Relaxed structures: CsKCd2P2

In CsKCd2P2, a fraction x of the K atoms was replaced by Rb. Every composition used one cell of 12 atoms with 2 of these sites, and the atoms and the lattice relaxed.

CsKCd2P2 (C2/m), relaxed in HSE06 (VASP):
{"group": "C2/m", "cell": {"a": 7.659, "b": 4.423, "c": 10.834, "beta": 90.04}, "sites": [["Cd", "4i", 0.1666, 0.5, 0.7305], ["Cs", "2a", 0, 0, 0], ["K", "2c", 0, 0, 0.5], ["P", "4i", 0.1669, 0.5, 0.2668]]}

CsKCd2P2 (C2/m), relaxed in PBEsol (VASP):
{"group": "C2/m", "cell": {"a": 7.582, "b": 4.382, "c": 10.613, "beta": 90.01}, "sites": [["Cd", "4i", 0.1667, 0.5, 0.7308], ["Cs", "2a", 0, 0, 0], ["K", "2c", 0, 0, 0.5], ["P", "4i", 0.1668, 0.5, 0.2661]]}

Cs2RbKCd4P4 (C2/m), relaxed in PBEsol (VASP):
{"group": "C2/m", "cell": {"a": 22.896, "b": 4.385, "c": 7.59, "beta": 109.33}, "sites": [["Cd", "4i", 0.118, 0.5, 0.2854], ["Cd", "4i", 0.1181, 0, 0.7847], ["Cs", "4i", 0.2499, 0, 0.2505], ["K", "2d", 0, 0.5, 0.5], ["P", "4i", 0.1177, 0, 0.4518], ["P", "4i", 0.1204, 0.5, 0.9534], ["Rb", "2a", 0, 0, 0]]}

CsRbCd2P2 (C2/m), relaxed in HSE06 (VASP):
{"group": "C2/m", "cell": {"a": 7.675, "b": 4.432, "c": 11.188, "beta": 90.01}, "sites": [["Cd", "4i", 0.1667, 0.5, 0.7402], ["Cs", "2a", 0, 0, 0], ["P", "4i", 0.1668, 0.5, 0.2587], ["Rb", "2c", 0, 0, 0.5]]}

CsRbCd2P2 (C2/m), relaxed in PBEsol (VASP):
{"group": "C2/m", "cell": {"a": 7.595, "b": 4.391, "c": 10.963, "beta": 90.02}, "sites": [["Cd", "4i", 0.1666, 0.5, 0.7404], ["Cs", "2a", 0, 0, 0], ["P", "4i", 0.1669, 0.5, 0.2583], ["Rb", "2c", 0, 0, 0.5]]}

CsRbCd2P2 (C2/m), relaxed in r2SCAN (VASP):
{"group": "C2/m", "cell": {"a": 7.666, "b": 4.429, "c": 11.12, "beta": 90.01}, "sites": [["Cd", "4i", 0.1668, 0.5, 0.7393], ["Cs", "2a", 0, 0, 0], ["P", "4i", 0.1667, 0.5, 0.2597], ["Rb", "2c", 0, 0, 0.5]]}
